Relaxed structures: Sr2MnZnO2SeS

In Sr2MnZnO2SeS, every Sr atom was replaced by Ca, Ba or Pb. Each began in the structure of Sr2MnZnO2SeS, and the atoms and the lattice relaxed within its symmetry.

Sr2MnZnO2SeS (P3m1), spin-polarized, relaxed in HSE06 (VASP):
{"group": "P3m1", "cell": {"a": 4.001, "c": 23.784}, "sites": [["Mn", "1c", "2/3", "1/3", 0.3621], ["Mn", "1c", "2/3", "1/3", 0.8626], ["O", "1c", "2/3", "1/3", 0.0275], ["O", "1c", "2/3", "1/3", 0.2804], ["O", "1c", "2/3", "1/3", 0.539], ["O", "1c", "2/3", "1/3", 0.781], ["S", "1a", 0, 0, 0.6539], ["S", "1b", "1/3", "2/3", 0.9013], ["Se", "1a", 0, 0, 0.1484], ["Se", "1b", "1/3", "2/3", 0.4085], ["Sr", "1a", 0, 0, 0.5073], ["Sr", "1a", 0, 0, 0.9958], ["Sr", "1b", "1/3", "2/3", 0.2478], ["Sr", "1b", "1/3", "2/3", 0.7485], ["Zn", "1c", "2/3", "1/3", 0.1071], ["Zn", "1c", "2/3", "1/3", 0.6184]]}

Sr2MnZnO2SeS (P3m1), spin-polarized, relaxed in PBEsol (VASP):
{"group": "P3m1", "cell": {"a": 3.978, "c": 23.171}, "sites": [["Mn", "1c", "2/3", "1/3", 0.3626], ["Mn", "1c", "2/3", "1/3", 0.8634], ["O", "1c", "2/3", "1/3", 0.0259], ["O", "1c", "2/3", "1/3", 0.2806], ["O", "1c", "2/3", "1/3", 0.5386], ["O", "1c", "2/3", "1/3", 0.7814], ["S", "1a", 0, 0, 0.655], ["S", "1b", "1/3", "2/3", 0.899], ["Se", "1a", 0, 0, 0.1488], ["Se", "1b", "1/3", "2/3", 0.4074], ["Sr", "1a", 0, 0, 0.507], ["Sr", "1a", 0, 0, 0.9941], ["Sr", "1b", "1/3", "2/3", 0.2488], ["Sr", "1b", "1/3", "2/3", 0.7498], ["Zn", "1c", "2/3", "1/3", 0.1072], ["Zn", "1c", "2/3", "1/3", 0.6199]]}

Sr2MnZnO2SeS (P3m1), spin-polarized, relaxed in r2SCAN (VASP):
{"group": "P3m1", "cell": {"a": 4.006, "c": 23.537}, "sites": [["Mn", "1c", "2/3", "1/3", 0.3625], ["Mn", "1c", "2/3", "1/3", 0.8628], ["O", "1c", "2/3", "1/3", 0.0269], ["O", "1c", "2/3", "1/3", 0.2805], ["O", "1c", "2/3", "1/3", 0.5395], ["O", "1c", "2/3", "1/3", 0.781], ["S", "1a", 0, 0, 0.6542], ["S", "1b", "1/3", "2/3", 0.9002], ["Se", "1a", 0, 0, 0.1479], ["Se", "1b", "1/3", "2/3", 0.4081], ["Sr", "1a", 0, 0, 0.5076], ["Sr", "1a", 0, 0, 0.995], ["Sr", "1b", "1/3", "2/3", 0.2479], ["Sr", "1b", "1/3", "2/3", 0.7488], ["Zn", "1c", "2/3", "1/3", 0.1071], ["Zn", "1c", "2/3", "1/3", 0.6195]]}

Ca2MnZnO2SeS (P3m1), spin-polarized, relaxed in PBEsol (VASP):
{"group": "P3m1", "cell": {"a": 3.799, "c": 22.988}, "sites": [["Ca", "1a", 0, 0, 0.5076], ["Ca", "1a", 0, 0, 0.9941], ["Ca", "1b", "1/3", "2/3", 0.2479], ["Ca", "1b", "1/3", "2/3", 0.7489], ["Mn", "1c", "2/3", "1/3", 0.3606], ["Mn", "1c", "2/3", "1/3", 0.8615], ["O", "1c", "2/3", "1/3", 0.0235], ["O", "1c", "2/3", "1/3", 0.2775], ["O", "1c", "2/3", "1/3", 0.5368], ["O", "1c", "2/3", "1/3", 0.7783], ["S", "1a", 0, 0, 0.6585], ["S", "1b", "1/3", "2/3", 0.9043], ["Se", "1a", 0, 0, 0.1523], ["Se", "1b", "1/3", "2/3", 0.4128], ["Zn", "1c", "2/3", "1/3", 0.1058], ["Zn", "1c", "2/3", "1/3", 0.6192]]}

Ca2MnZnO2SeS (P3m1), spin-polarized, relaxed in r2SCAN (VASP):
{"group": "P3m1", "cell": {"a": 3.83, "c": 23.272}, "sites": [["Ca", "1a", 0, 0, 0.5077], ["Ca", "1a", 0, 0, 0.9948], ["Ca", "1b", "1/3", "2/3", 0.2467], ["Ca", "1b", "1/3", "2/3", 0.7479], ["Mn", "1c", "2/3", "1/3", 0.3607], ["Mn", "1c", "2/3", "1/3", 0.8616], ["O", "1c", "2/3", "1/3", 0.0245], ["O", "1c", "2/3", "1/3", 0.2773], ["O", "1c", "2/3", "1/3", 0.5376], ["O", "1c", "2/3", "1/3", 0.7783], ["S", "1a", 0, 0, 0.6578], ["S", "1b", "1/3", "2/3", 0.9053], ["Se", "1a", 0, 0, 0.1514], ["Se", "1b", "1/3", "2/3", 0.4131], ["Zn", "1c", "2/3", "1/3", 0.1057], ["Zn", "1c", "2/3", "1/3", 0.619]]}

Ba2MnZnO2SeS (P3m1), spin-polarized, relaxed in PBEsol (VASP):
{"group": "P3m1", "cell": {"a": 4.124, "c": 23.769}, "sites": [["Ba", "1a", 0, 0, 0.5064], ["Ba", "1a", 0, 0, 0.9949], ["Ba", "1b", "1/3", "2/3", 0.2497], ["Ba", "1b", "1/3", "2/3", 0.7504], ["Mn", "1c", "2/3", "1/3", 0.364], ["Mn", "1c", "2/3", "1/3", 0.8645], ["O", "1c", "2/3", "1/3", 0.0291], ["O", "1c", "2/3", "1/3", 0.2842], ["O", "1c", "2/3", "1/3", 0.5406], ["O", "1c", "2/3", "1/3", 0.7848], ["S", "1a", 0, 0, 0.6511], ["S", "1b", "1/3", "2/3", 0.8943], ["Se", "1a", 0, 0, 0.1454], ["Se", "1b", "1/3", "2/3", 0.4018], ["Zn", "1c", "2/3", "1/3", 0.1085], ["Zn", "1c", "2/3", "1/3", 0.6197]]}

Ba2MnZnO2SeS (P3m1), spin-polarized, relaxed in r2SCAN (VASP):
{"group": "P3m1", "cell": {"a": 4.159, "c": 24.267}, "sites": [["Ba", "1a", 0, 0, 0.5069], ["Ba", "1a", 0, 0, 0.9961], ["Ba", "1b", "1/3", "2/3", 0.2492], ["Ba", "1b", "1/3", "2/3", 0.7496], ["Mn", "1c", "2/3", "1/3", 0.3636], ["Mn", "1c", "2/3", "1/3", 0.8638], ["O", "1c", "2/3", "1/3", 0.0306], ["O", "1c", "2/3", "1/3", 0.2842], ["O", "1c", "2/3", "1/3", 0.5413], ["O", "1c", "2/3", "1/3", 0.7844], ["S", "1a", 0, 0, 0.65], ["S", "1b", "1/3", "2/3", 0.8954], ["Se", "1a", 0, 0, 0.1446], ["Se", "1b", "1/3", "2/3", 0.4024], ["Zn", "1c", "2/3", "1/3", 0.1084], ["Zn", "1c", "2/3", "1/3", 0.6189]]}

Pb2MnZnO2SeS (P3m1), spin-polarized, relaxed in PBEsol (VASP):
{"group": "P3m1", "cell": {"a": 3.874, "c": 24.571}, "sites": [["Mn", "1c", "2/3", "1/3", 0.3614], ["Mn", "1c", "2/3", "1/3", 0.8627], ["O", "1c", "2/3", "1/3", 0.0304], ["O", "1c", "2/3", "1/3", 0.2828], ["O", "1c", "2/3", "1/3", 0.5415], ["O", "1c", "2/3", "1/3", 0.7838], ["Pb", "1a", 0, 0, 0.5042], ["Pb", "1a", 0, 0, 0.993], ["Pb", "1b", "1/3", "2/3", 0.2453], ["Pb", "1b", "1/3", "2/3", 0.7463], ["S", "1a", 0, 0, 0.6535], ["S", "1b", "1/3", "2/3", 0.8998], ["Se", "1a", 0, 0, 0.149], ["Se", "1b", "1/3", "2/3", 0.4078], ["Zn", "1c", "2/3", "1/3", 0.1084], ["Zn", "1c", "2/3", "1/3", 0.6197]]}

Pb2MnZnO2SeS (P3m1), spin-polarized, relaxed in r2SCAN (VASP):
{"group": "P3m1", "cell": {"a": 3.914, "c": 24.836}, "sites": [["Mn", "1c", "2/3", "1/3", 0.3615], ["Mn", "1c", "2/3", "1/3", 0.863], ["O", "1c", "2/3", "1/3", 0.0309], ["O", "1c", "2/3", "1/3", 0.2821], ["O", "1c", "2/3", "1/3", 0.5419], ["O", "1c", "2/3", "1/3", 0.7834], ["Pb", "1a", 0, 0, 0.5055], ["Pb", "1a", 0, 0, 0.9947], ["Pb", "1b", "1/3", "2/3", 0.2456], ["Pb", "1b", "1/3", "2/3", 0.7469], ["S", "1a", 0, 0, 0.652], ["S", "1b", "1/3", "2/3", 0.8999], ["Se", "1a", 0, 0, 0.1473], ["Se", "1b", "1/3", "2/3", 0.4071], ["Zn", "1c", "2/3", "1/3", 0.1084], ["Zn", "1c", "2/3", "1/3", 0.6194]]}

Ba2MnZnO2SeS (P3m1), held on the lattice of Sr2MnZnO2SeS, spin-polarized, relaxed in HSE06 (VASP):
{"group": "P3m1", "cell": {"a": 4.002, "c": 23.784}, "sites": [["Ba", "1a", 0, 0, 0.5057], ["Ba", "1a", 0, 0, 0.9947], ["Ba", "1b", "1/3", "2/3", 0.2468], ["Ba", "1b", "1/3", "2/3", 0.7478], ["Mn", "1c", "2/3", "1/3", 0.3635], ["Mn", "1c", "2/3", "1/3", 0.8643], ["O", "1c", "2/3", "1/3", 0.0303], ["O", "1c", "2/3", "1/3", 0.283], ["O", "1c", "2/3", "1/3", 0.5414], ["O", "1c", "2/3", "1/3", 0.7838], ["S", "1a", 0, 0, 0.6512], ["S", "1b", "1/3", "2/3", 0.8975], ["Se", "1a", 0, 0, 0.1458], ["Se", "1b", "1/3", "2/3", 0.4048], ["Zn", "1c", "2/3", "1/3", 0.109], ["Zn", "1c", "2/3", "1/3", 0.62]]}

Ba2MnZnO2SeS (P3m1), held on the lattice of Sr2MnZnO2SeS, spin-polarized, relaxed in PBEsol (VASP):
{"group": "P3m1", "cell": {"a": 3.978, "c": 23.171}, "sites": [["Ba", "1a", 0, 0, 0.5048], ["Ba", "1a", 0, 0, 0.993], ["Ba", "1b", "1/3", "2/3", 0.2475], ["Ba", "1b", "1/3", "2/3", 0.7486], ["Mn", "1c", "2/3", "1/3", 0.3644], ["Mn", "1c", "2/3", "1/3", 0.8656], ["O", "1c", "2/3", "1/3", 0.029], ["O", "1c", "2/3", "1/3", 0.2836], ["O", "1c", "2/3", "1/3", 0.5409], ["O", "1c", "2/3", "1/3", 0.7847], ["S", "1a", 0, 0, 0.6519], ["S", "1b", "1/3", "2/3", 0.895], ["Se", "1a", 0, 0, 0.1462], ["Se", "1b", "1/3", "2/3", 0.4033], ["Zn", "1c", "2/3", "1/3", 0.1095], ["Zn", "1c", "2/3", "1/3", 0.6213]]}

Ba2MnZnO2SeS (P3m1), held on the lattice of Sr2MnZnO2SeS, spin-polarized, relaxed in r2SCAN (VASP):
{"group": "P3m1", "cell": {"a": 4.007, "c": 23.541}, "sites": [["Ba", "1a", 0, 0, 0.5052], ["Ba", "1a", 0, 0, 0.9943], ["Ba", "1b", "1/3", "2/3", 0.2471], ["Ba", "1b", "1/3", "2/3", 0.7479], ["Mn", "1c", "2/3", "1/3", 0.3642], ["Mn", "1c", "2/3", "1/3", 0.865], ["O", "1c", "2/3", "1/3", 0.0303], ["O", "1c", "2/3", "1/3", 0.2835], ["O", "1c", "2/3", "1/3", 0.5413], ["O", "1c", "2/3", "1/3", 0.7844], ["S", "1a", 0, 0, 0.6507], ["S", "1b", "1/3", "2/3", 0.8963], ["Se", "1a", 0, 0, 0.1455], ["Se", "1b", "1/3", "2/3", 0.4038], ["Zn", "1c", "2/3", "1/3", 0.1096], ["Zn", "1c", "2/3", "1/3", 0.6204]]}
